Trigonal Ir3Zn2 from first principles

The starting structure is a calculated one from the Alexandria database (agm003193630).

Structure relaxed by PBEsol in our DFT code. Also run on that structure: the hybrid HSE06 (our DFT code) and r2SCAN (VASP). Relaxed separately: the machine-learned potential PET-OMAD-S.

Computing times, on virtual CPUs of a shared AMD EPYC server
Method | k-points | One run
PBEsol (our DFT code) | 16×16×16 | 85 s on 1 CPU
r2SCAN (VASP) | 16×16×16 | not given
HSE06 (our DFT code) | 15×15×15 | 44 s on 16 CPUs
PET-OMAD-S | n/a | under 1 s on 1 CPU
One run is the wall time to compute the 5-atom cell from scratch, at fixed geometry with those k-points, plus any analysis of its bands, orbitals and charges, which differs between methods.

HSE06 tends to make a metal's bands too wide and its moments too large, so a GGA is often nearer to measurement. The density of states is a broadened average over interpolated bands, and can be 20% or more from the value at the Fermi level itself.

The crystal is trigonal (R-3m). Its primitive cell in POSCAR format:
Ir3Zn2
1.0
1.3662 -2.3663 0
1.3662 2.3663 0
-1.3662 0.7888 10.6341
Zn Ir
2 3
Direct
0.7989 0.3995 0.1984
0.2011 0.6005 0.8016
0 0 0
0.4015 0.2007 0.6022
0.5985 0.7993 0.3978

Property | Method and value
Formation energy (eV/atom) | PBEsol gives −0.101, PET-OMAD-S gives −0.101
Volume per atom (Å³) | PBEsol gives 13.75, PET-OMAD-S gives 13.75
Bulk modulus (GPa) | PBEsol gives 261, PET-OMAD-S gives 249
Density of states at E_F (states/eV per atom) | PBEsol gives 0.63, HSE06 gives 0.29, r2SCAN gives 0.55
Shear modulus (GPa) | PBEsol gives 109, PET-OMAD-S gives 110
Debye temperature from elasticity (K) | PBEsol gives 351, PET-OMAD-S gives 352
Highest phonon at Γ (cm⁻¹) | PBEsol gives 247, PET-OMAD-S gives 248

It has no band gap in PBEsol, and the states at the Fermi level are mainly Ir d. It has none in HSE06 either.

At 0 K, PBEsol finds no imaginary vibration at the zone centre.